Cubic NbNi3Se4 from first principles

The starting structure is a calculated one from the Alexandria database (agm002167682).

VASP relaxed the cell in r2SCAN, with PBE PAW potentials (Ni, Se, Nb_sv), a 450 eV cutoff, Gaussian smearing of 0.1 eV. That geometry also served for PBEsol+SOC (VASP). A copy was also relaxed with PBEsol (VASP).

Computing times, on virtual CPUs of a shared Intel Xeon server
Method | k-points | One run
r2SCAN (VASP) | 7×7×7 | not given
PBEsol (VASP) | 7×7×7 | not given
PBEsol+SOC (VASP) | 7×7×7 | not given
LAK (VASP) | 7×7×7 | not given
PBEsol+DMFT (w2dynamics) | 8×8×8 | 13 min on 8 CPUs
One run is the wall time to compute the 8-atom cell from scratch, at fixed geometry with those k-points, plus any analysis of its bands, orbitals and charges, which differs between methods. DMFT's k-points and times are for primitive cells, which can have fewer atoms, and one run covers its bands and all the iterations of its loop.

r2SCAN tends to overstate a metal's moments. The density of states is a broadened average over interpolated bands, and can be 20% or more from the value at the Fermi level itself. The spins were started parallel, and another order may lie lower.

Formation energy (eV/atom): r2SCAN gives −0.524, PBEsol gives −0.436
Spin moment per atom (μB): r2SCAN gives 0.37, PBEsol gives 0.07, PBEsol+SOC gives 0.14
Volume per atom (Å³): r2SCAN gives 20.96, PBEsol gives 19.57
Bulk modulus (GPa): r2SCAN gives 45, PBEsol gives 48
Density of states at E_F (states/eV per atom): r2SCAN gives 0.40, PBEsol gives 1.10, PBEsol+SOC gives 1.10
Shear modulus (GPa): r2SCAN gives 21, PBEsol gives 12

It has no band gap in r2SCAN. The hybrid HSE06 in the program VASP has no result, as it failed a test of convergence. Dynamical mean-field theory (PBEsol+DMFT in w2dynamics; U = 3 eV and J = 0.48 eV on Nb d; U = 8.5 eV and J = 0.93 eV on Ni d; a static U of 3 eV on Se p) describes the paramagnet at 600 K. Such results depend on U and J, and some true Mott insulators stay metals. The paramagnet is a Fermi liquid. It has a mass enhancement of 2.0 and no large unscreened d moment.

At 0 K, PBEsol finds no imaginary vibration at the zone centre.

data_NbNi3Se4
_symmetry_space_group_name_H-M 'P-43m'
_symmetry_Int_Tables_number 215
_cell_length_a 5.515
_cell_length_b 5.515
_cell_length_c 5.515
_cell_angle_alpha 90
_cell_angle_beta 90
_cell_angle_gamma 90
loop_
_atom_site_label
_atom_site_fract_x
_atom_site_fract_y
_atom_site_fract_z
Ni1 0 0.5 0.5
Se1 0.2439 0.2439 0.2439
Nb1 0.5 0.5 0.5